Relaxed structures: NbSe2

In NbSe2, one Nb atom in 12 (site 2 of 2) was replaced by Na, Mn or Sn. All runs used one cell of 36 atoms, in which the atoms and the lattice relaxed.

NbSe2 (P63/mmc), relaxed in rev-vdW-DF2 (VASP):
{"group": "P6_3/mmc", "cell": {"a": 3.452, "c": 24.928}, "sites": [["Nb", "2a", 0, 0, 0], ["Nb", "2b", 0, 0, 0.25], ["Se", "4f", "1/3", "2/3", 0.1826], ["Se", "4f", "1/3", "2/3", 0.5676]]}

Na substituting for Nb (site 2 of 2) in NbSe2 (P63/mmc), 1 in 12, relaxed in rev-vdW-DF2 (VASP):
36
Lattice="5.247 -3.0294 0.0162 -0.0002 -6.0591 0.0081 -0.0613 0.0354 -25.4536" pbc="T T T"
Se 5.172 -7.022 -23.901
Se 3.419 -3.999 -23.91
Se 1.677 -0.969 -23.918
Se 1.594 -5.047 -21.001
Se 5.167 -4.917 -20.993
Se 3.493 -2.017 -20.998
Nb 3.414 -6.01 -19.573
Nb 1.664 -2.983 -19.581
Na 5.161 -2.981 -18.519
Se 5.159 -6.231 -17.628
Se 2.727 -4.383 -17.636
Se 2.344 -1.354 -17.644
Se 0.013 -4.057 -14.133
Se 3.519 -4.043 -14.125
Se 1.753 -1.013 -14.129
Nb 3.508 -6.064 -12.46
Nb 1.757 -3.037 -12.468
Nb 0.008 -0.005 -12.455
Se 1.758 -5.051 -10.801
Se 0.005 -2.028 -10.809
Se 3.498 -2.021 -10.801
Se -0.001 -4.04 -7.96
Se 3.498 -4.04 -7.951
Se 1.749 -1.01 -7.96
Nb 3.494 -6.057 -6.287
Nb 1.745 -3.028 -6.296
Nb -0.004 0.002 -6.303
Se -0.008 -4.036 -4.637
Se 3.49 -4.036 -4.629
Se 1.741 -1.006 -4.637
Se 1.741 -5.047 -1.785
Se 5.24 -5.045 -1.777
Se 3.492 -2.017 -1.785
Nb 3.488 -6.054 -0.123
Nb 1.739 -3.024 -0.131
Nb 5.237 -3.024 -0.117

Mn substituting for Nb (site 2 of 2) in NbSe2 (P63/mmc), 1 in 12, spin-polarized, relaxed in rev-vdW-DF2 (VASP):
{"group": "P-62m", "cell": {"a": 5.951, "c": 25.006}, "sites": [["Mn", "1a", 0, 0, 0], ["Nb", "1b", 0, 0, 0.5], ["Nb", "2c", "1/3", "2/3", 0], ["Nb", "2d", "1/3", "2/3", 0.5], ["Nb", "2e", 0, 0, 0.2498], ["Nb", "4h", "1/3", "2/3", 0.2502], ["Se", "6i", 0, 0.3333, 0.4326], ["Se", "6i", 0, 0.334, 0.1824], ["Se", "6i", 0, 0.667, 0.3176], ["Se", "6i", 0, 0.6827, 0.0644]]}

Sn substituting for Nb (site 2 of 2) in NbSe2 (P63/mmc), 1 in 12, relaxed in rev-vdW-DF2 (VASP):
{"group": "P-62m", "cell": {"a": 6.044, "c": 24.998}, "sites": [["Nb", "1a", 0, 0, 0], ["Nb", "2c", "1/3", "2/3", 0], ["Nb", "2d", "1/3", "2/3", 0.5], ["Nb", "2e", 0, 0, 0.2475], ["Nb", "4h", "1/3", "2/3", 0.2475], ["Se", "6i", 0, 0.3333, 0.0666], ["Se", "6i", 0, 0.3334, 0.3143], ["Se", "6i", 0, 0.6371, 0.4305], ["Se", "6i", 0, 0.6666, 0.1809], ["Sn", "1b", 0, 0, 0.5]]}
